Relaxed structures: ScPb2NbO6

Biaxial strain was applied to ScPb2NbO6 in the (001) plane. Positive strain is tensile. Indices refer to the conventional cell of the ordered crystal (Amm2). The atoms and the rest of the lattice relaxed, so that the only stress is the imposed one.

ScPb2NbO6 (Amm2), relaxed in LAK (VASP):
{"group": "Amm2", "cell": {"a": 8.143, "b": 5.91, "c": 6.038}, "sites": [["Nb", "2a", 0, 0, 0.4866], ["O", "4c", 0.2386, 0, 0.5616], ["O", "4d", 0, 0.2489, 0.2925], ["O", "4e", 0.5, 0.2309, 0.7992], ["Pb", "4c", 0.2771, 0, 0.9538], ["Sc", "2b", 0.5, 0, 0.5133]]}

ScPb2NbO6 (Amm2), -2% biaxial strain in the (001) plane, relaxed in PBEsol (VASP) (doubtful):
{"group": "Amm2", "cell": {"a": 7.872, "b": 5.678, "c": 5.994}, "sites": [["Nb", "2a", 0, 0, 0.4873], ["O", "4c", 0.2381, 0, 0.5624], ["O", "4d", 0, 0.2485, 0.7883], ["O", "4e", 0.5, 0.2353, 0.7941], ["Pb", "4c", 0.2741, 0, 0.9612], ["Sc", "2b", 0.5, 0, 0.5148]]}

ScPb2NbO6 (Amm2), -2% biaxial strain in the (001) plane, relaxed in LAK (VASP):
{"group": "Amm2", "cell": {"a": 7.979, "b": 5.791, "c": 6.138}, "sites": [["Nb", "2a", 0, 0, 0.4849], ["O", "4c", 0.239, 0, 0.564], ["O", "4d", 0, 0.2488, 0.7914], ["O", "4e", 0.5, 0.2337, 0.7978], ["Pb", "4c", 0.2752, 0, 0.9535], ["Sc", "2b", 0.5, 0, 0.5156]]}

ScPb2NbO6 (Amm2), -1% biaxial strain in the (001) plane, relaxed in LAK (VASP):
{"group": "Amm2", "cell": {"a": 8.061, "b": 5.85, "c": 6.087}, "sites": [["Nb", "2a", 0, 0, 0.4861], ["O", "4c", 0.2389, 0, 0.5629], ["O", "4d", 0, 0.2497, 0.7924], ["O", "4e", 0.5, 0.2323, 0.7981], ["Pb", "4c", 0.2762, 0, 0.9537], ["Sc", "2b", 0.5, 0, 0.5137]]}

ScPb2NbO6 (Amm2), +1% biaxial strain in the (001) plane, relaxed in PBEsol (VASP) (doubtful):
{"group": "Amm2", "cell": {"a": 8.113, "b": 5.852, "c": 5.848}, "sites": [["Nb", "2a", 0, 0, 0.489], ["O", "4c", 0.237, 0, 0.5578], ["O", "4d", 0, 0.2483, 0.2892], ["O", "4e", 0.5, 0.2307, 0.7981], ["Pb", "4c", 0.2763, 0, 0.961], ["Sc", "2b", 0.5, 0, 0.513]]}

ScPb2NbO6 (Amm2), +1% biaxial strain in the (001) plane, relaxed in LAK (VASP):
{"group": "Amm2", "cell": {"a": 8.224, "b": 5.968, "c": 5.994}, "sites": [["Nb", "2a", 0, 0, 0.4871], ["O", "4c", 0.2383, 0, 0.5606], ["O", "4d", 0, 0.2475, 0.2928], ["O", "4e", 0.5, 0.2295, 0.8001], ["Pb", "4c", 0.278, 0, 0.9538], ["Sc", "2b", 0.5, 0, 0.5122]]}

ScPb2NbO6 (Amm2), +2% biaxial strain in the (001) plane, relaxed in PBEsol (VASP) (doubtful):
{"group": "Amm2", "cell": {"a": 8.194, "b": 5.91, "c": 5.805}, "sites": [["Nb", "2a", 0, 0, 0.4893], ["O", "4c", 0.2366, 0, 0.5567], ["O", "4d", 0, 0.2468, 0.2892], ["O", "4e", 0.5, 0.2293, 0.7995], ["Pb", "4c", 0.2771, 0, 0.9608], ["Sc", "2b", 0.5, 0, 0.5123]]}

ScPb2NbO6 (Amm2), +2% biaxial strain in the (001) plane, relaxed in LAK (VASP):
{"group": "Amm2", "cell": {"a": 8.305, "b": 6.027, "c": 5.949}, "sites": [["Nb", "2a", 0, 0, 0.4881], ["O", "4c", 0.2379, 0, 0.5599], ["O", "4d", 0, 0.246, 0.2936], ["O", "4e", 0.5, 0.2282, 0.8005], ["Pb", "4c", 0.2791, 0, 0.9538], ["Sc", "2b", 0.5, 0, 0.5103]]}

ScPb2NbO6 (Amm2), +2% biaxial strain in the (001) plane, other dimensions held, relaxed in PBEsol (VASP) (doubtful):
{"group": "Amm2", "cell": {"a": 8.194, "b": 5.91, "c": 5.894}, "sites": [["Nb", "2a", 0, 0, 0.4886], ["O", "4c", 0.2363, 0, 0.5585], ["O", "4d", 0, 0.246, 0.2918], ["O", "4e", 0.5, 0.2299, 0.8], ["Pb", "4c", 0.277, 0, 0.9561], ["Sc", "2b", 0.5, 0, 0.5125]]}

ScPb2NbO6 (Amm2), +2% biaxial strain in the (001) plane, other dimensions held, relaxed in LAK (VASP):
{"group": "Amm2", "cell": {"a": 8.305, "b": 6.027, "c": 6.04}, "sites": [["Nb", "2a", 0, 0, 0.4875], ["O", "4c", 0.2377, 0, 0.5613], ["O", "4d", 0, 0.2452, 0.2958], ["O", "4e", 0.5, 0.2288, 0.8014], ["Pb", "4c", 0.2789, 0, 0.9494], ["Sc", "2b", 0.5, 0, 0.5107]]}
